Cubic WNiAl2 from first principles

WNiAl2 was modelled from RuNiAl2 (Fm-3m; itself made from NiAl by substitution) by replacing Ru by W.

The geometry is from PBE (VASP, 450 eV cutoff) under symmetry constraints. Values from the machine-learned potential MACE-MPA-0 follow a separate relaxation.

Computing times, on virtual CPUs of a shared server
Method | k-points | One run
PBE (VASP) | 12×12×12 | not given
r2SCAN (GPAW) | 12×12×12 | 82 s on 4 CPUs
MACE-MPA-0 | n/a | under 1 s on 1 CPU
One run is the wall time to compute the 4-atom cell from scratch, at fixed geometry with those k-points, plus any analysis of its bands, orbitals and charges, which differs between methods.

PBE: This metal's shear constants change too much with the k-mesh or smearing to give. The properties listed below are for a state with no moment on Ni. The plasma energy is the unscreened one, from the bands' slopes on the Fermi surface, which was sampled on a fine grid of its own, and not on the k-mesh. It is not the plasmon's energy, which is shifted by transitions between bands. Among metals that have been measured, Drude fits to optical data mostly come within 10% of such values for simple and noble metals. They are up to about 40% lower for transition metals and their compounds, and lower still for strongly correlated ones. Spin-orbit coupling can matter with W: in tests on metals with 5d elements, it lowered the plasma energy by 5% typically and 17% at most. The product ρλ of resistivity and mean free path follows from the Fermi surface alone, which was sampled on a fine grid of its own, and not on the k-mesh. It assumes one mean free path λ for all electrons, and gives neither ρ nor λ by itself. The smaller it is, the less resistivity a thin film's or wire's surfaces add. As a guide to real films it is rough: among metals that have been measured, fits to resistivity against thickness match it for some, and are larger for most, at times tenfold. Spin-orbit coupling can matter with W: in tests on W and Pt, it raised ρλ by 10 to 25%.

The crystal is cubic (Fm-3m). Its primitive cell in POSCAR format:
WNiAl2
1.0
0 3.0324 3.0324
3.0324 0 3.0324
3.0324 3.0324 0
Al Ni W
2 1 1
Direct
0.25 0.25 0.25
0.75 0.75 0.75
0 0 0
0.5 0.5 0.5

Property | Method and value
Formation energy (eV/atom) | PBE gives −0.023, MACE-MPA-0 gives −0.030
Volume per atom (Å³) | PBE gives 13.94, MACE-MPA-0 gives 13.48
Drude plasma energy (mean over directions), in eV | PBE gives 5.56
Resistivity times mean free path, ρλ (mean over directions), in 10⁻¹⁶ Ω m² | PBE gives 7.38

It has no band gap in PBE, and the states at the Fermi level are mainly W d.

At 0 K, PBE finds no imaginary vibration at the zone centre, though MACE-MPA-0 finds it unstable, with imaginary vibration in a supercell of 32 atoms (down to 35i cm⁻¹).